Relaxed structures: CsCoCl3

In CsCoCl3, one Co atom in 6 was replaced by Cr or Ga. All runs used one cell of 30 atoms, in which the atoms and the lattice relaxed.

CsCoCl3 (P63/mmc), spin-polarized, relaxed in PBE (VASP):
{"group": "P6_3/mmc", "cell": {"a": 7.394, "c": 5.939}, "sites": [["Cl", "6h", 0.1509, 0.3017, 0.75], ["Co", "2a", 0, 0, 0], ["Cs", "2c", "1/3", "2/3", 0.25]]}

Ga substituting for Co in CsCoCl3 (P63/mmc), 1 in 6, spin-polarized, relaxed in PBE (VASP):
{"group": "R-3", "cell": {"a": 12.847, "c": 17.89}, "sites": [["Cl", "18f", 0.0002, 0.8517, 0.081], ["Cl", "18f", 0.0014, 0.1518, 0.5839], ["Cl", "18f", 0.0015, 0.8453, 0.7495], ["Co", "3b", 0, 0, 0.5], ["Co", "6c", 0, 0, 0.1798], ["Co", "6c", 0, 0, 0.3308], ["Cs", "18f", 0.003, 0.3414, 0.0832], ["Ga", "3a", 0, 0, 0]]}
